Relaxed structures: Hf2CSn

In Hf2CSn, every Hf atom was replaced by Ti, Zr or Nb. Each began in the structure of Hf2CSn, and the atoms and the lattice relaxed within its symmetry.

Ti2CSn (P63/mmc), relaxed in r2SCAN (our DFT code):
{"group": "P6_3/mmc", "cell": {"a": 3.167, "c": 13.707}, "sites": [["C", "2a", 0, 0, 0], ["Sn", "2d", "1/3", "2/3", 0.75], ["Ti", "4f", "1/3", "2/3", 0.081]]}

Nb2CSn (P63/mmc), relaxed in LDA (VASP):
{"group": "P6_3/mmc", "cell": {"a": 3.218, "c": 13.635}, "sites": [["C", "2a", 0, 0, 0], ["Nb", "4f", "1/3", "2/3", 0.0831], ["Sn", "2d", "1/3", "2/3", 0.75]]}

Ti2CSn (P63/mmc), held on the lattice of Hf2CSn, relaxed in r2SCAN (our DFT code):
{"group": "P6_3/mmc", "cell": {"a": 3.337, "c": 14.368}, "sites": [["C", "2a", 0, 0, 0], ["Sn", "2d", "1/3", "2/3", 0.75], ["Ti", "4f", "1/3", "2/3", 0.0755]]}
